Trigonal CsNdO2 from first principles

CsNdO2 was modelled from RbNdO2 (R-3m) by replacing Rb by Cs.

Structure relaxed by PBEsol in the program VASP. Also run on that structure: OFR2 (VASP). Relaxed separately: the machine-learned potential SevenNet-l3i5.

Computing times, on virtual CPUs of a shared AMD EPYC server
Method | k-points | One run
PBEsol (VASP) | 13×13×13 | 12 min on 12 CPUs
OFR2 (VASP) | 13×13×13 | 7.6 min on 6 CPUs
SevenNet-l3i5 | n/a | under 1 s on 1 CPU
One run is the wall time to compute the 4-atom cell from scratch, at fixed geometry with those k-points, plus any analysis of its bands, orbitals and charges, which differs between methods.

PBEsol often misses the gap of magnetic compounds like this one. PBEsol: Without U the 4f levels lie too near the Fermi level. OFR2: Without U the 4f levels lie too near the Fermi level. The Fermi velocity is from interpolated bands, which at times puts it 10 to 20% too low. OFR2 is an orbital-free form of r2SCAN, made for metals, which takes the density's Laplacian in place of the kinetic energy density. The density of states is a broadened average over interpolated bands, and can be 20% or more from the value at the Fermi level itself. The spins were started parallel, and another order may lie lower. A review of the runs doubts the density of states and mean Fermi velocity from PBEsol (VASP), as the run may have ended in a false, metastable or unconverged electronic or spin state.

Property | Method and value
Formation energy (eV/atom) | PBEsol gives −2.606, SevenNet-l3i5 gives −2.525
Spin moment per atom (μB) | PBEsol gives 0.75, OFR2 gives 0.75
Volume per atom (Å³) | PBEsol gives 19.20, SevenNet-l3i5 gives 20.72
Bulk modulus (GPa) | SevenNet-l3i5 gives 71
Density of states at E_F (states/eV per atom) | PBEsol gives 1.17, OFR2 gives 0.79
Mean Fermi velocity (10⁵ m/s) | PBEsol gives 0.7, OFR2 gives 1.1

It has no band gap in PBEsol, and the states at the Fermi level are mainly Nd f. The hybrid HSE06 in the program VASP has no result, as it failed a test of convergence.

At 0 K, SevenNet-l3i5 finds no imaginary vibration in a supercell of 16 atoms.

The crystal is trigonal (R-3m). Its primitive cell in POSCAR format:
CsNdO2
1.0
-3.6151 0 0
1.8076 -3.1308 0
1.8076 1.0436 6.7868
O Cs Nd
2 1 1
Direct
0.4451 0.2226 0.6677
0.5549 0.7774 0.3323
0 0 0
0 0.5 0.5